Trigonal HfVPb3S10 from first principles

HfVPb3S10 was modelled from HfVSn3S10 (P3m1; itself made from SnS2 by substitution) by replacing Sn by Pb.

The geometry is from r2SCAN+D3(BJ) (VASP, 500 eV cutoff) under symmetry constraints. Values from rev-vdW-DF2 (VASP) follow a separate relaxation.

Computing times, on virtual CPUs of a shared Intel Xeon server
Method | k-points | One run
r2SCAN+D3(BJ) (VASP) | 10×10×1 | not given
r2SCAN+D3(BJ) (GPAW) | 10×10×1 | 36 min on 8 CPUs
rev-vdW-DF2 (VASP) | 10×10×1 | not given
HLE17 (VASP) | 10×10×1 | not given
HSE06+D3(BJ) (VASP) | 6×6×1 | not given
PBEsol+DMFT (w2dynamics) | 10×10×1 | not given
One run is the wall time to compute the 15-atom cell from scratch, at fixed geometry with those k-points, plus any analysis of its bands, orbitals and charges, which differs between methods. DMFT's k-points and times are for primitive cells, which can have fewer atoms, and one run covers its bands and all the iterations of its loop.

A machine-learned potential finds that this structure, once disturbed, distorts and gains at least 7 meV per atom. r2SCAN+D3(BJ) tends to overstate a metal's moments. The formation energy's elemental references include the S8 molecule. The density of states is a broadened average over interpolated bands, and can be 20% or more from the value at the Fermi level itself. The spins were started parallel, and another order may lie lower.

The crystal is trigonal (P3m1). Its primitive cell in extended XYZ format, in Å:
15
Lattice="3.6926 0 0 -1.8463 3.1979 0 0 0 28.7824" pbc="T T T"
S 0 2.132 1.212
S 1.846 1.066 3.911
S 0 2.132 7.057
S 1.846 1.066 10.012
S 0 2.132 12.812
S 1.846 1.066 15.771
S 0 2.132 18.915
S 1.846 1.066 21.74
S 0 2.132 24.888
S 1.846 1.066 27.595
V 0 0 0.012
Pb 0 0 5.486
Pb 0 0 17.342
Pb 0 0 23.313
Hf 0 0 11.412

Property | Method and value
Formation energy (eV/atom) | r2SCAN+D3(BJ) gives −0.620, rev-vdW-DF2 gives −0.520
Spin moment per atom (μB) | r2SCAN+D3(BJ) gives 0.07, rev-vdW-DF2 gives 0.00
Volume per atom (Å³) | r2SCAN+D3(BJ) gives 22.66, rev-vdW-DF2 gives 22.47
Density of states within 0.4 eV of E_F (states/eV per atom) | r2SCAN+D3(BJ) gives 0.23, rev-vdW-DF2 gives 0.47

It has no band gap in r2SCAN+D3(BJ), and the states at the Fermi level are mainly V d and S p. Dynamical mean-field theory (PBEsol+DMFT in w2dynamics; U = 4.9 eV and J = 0.64 eV on V d; a static U of 3 eV on S p) describes the paramagnet at 600 K. Such results depend on U and J, and some true Mott insulators stay metals. The paramagnet is a metal whose quasiparticles are damped, so its mass enhancement is rough. It has a mass enhancement of 2.6 and unscreened d moments of up to 1.5 μB.